Relaxed structures: RbPrS2

In RbPrS2, every S atom was replaced by O or Te. Each began in the structure of RbPrS2, and the atoms and the lattice relaxed within its symmetry.

RbPrS2 (R-3m), spin-polarized, relaxed in r2SCAN (VASP):
{"group": "R-3m", "cell": {"a": 4.249, "c": 22.814}, "sites": [["Pr", "3b", 0, 0, 0.5], ["Rb", "3a", 0, 0, 0], ["S", "6c", 0, 0, 0.2317]]}

RbPrO2 (R-3m), spin-polarized, relaxed in PBEsol (VASP):
{"group": "R-3m", "cell": {"a": 3.602, "c": 19.362}, "sites": [["O", "6c", 0, 0, 0.2265], ["Pr", "3b", 0, 0, 0.5], ["Rb", "3a", 0, 0, 0]]}

RbPrO2 (R-3m), spin-polarized, relaxed in r2SCAN (VASP):
{"group": "R-3m", "cell": {"a": 3.644, "c": 19.573}, "sites": [["O", "6c", 0, 0, 0.2269], ["Pr", "3b", 0, 0, 0.5], ["Rb", "3a", 0, 0, 0]]}

RbPrTe2 (R-3m), spin-polarized, relaxed in r2SCAN (VASP):
{"group": "R-3m", "cell": {"a": 4.693, "c": 25.453}, "sites": [["Pr", "3b", 0, 0, 0.5], ["Rb", "3a", 0, 0, 0], ["Te", "6c", 0, 0, 0.235]]}
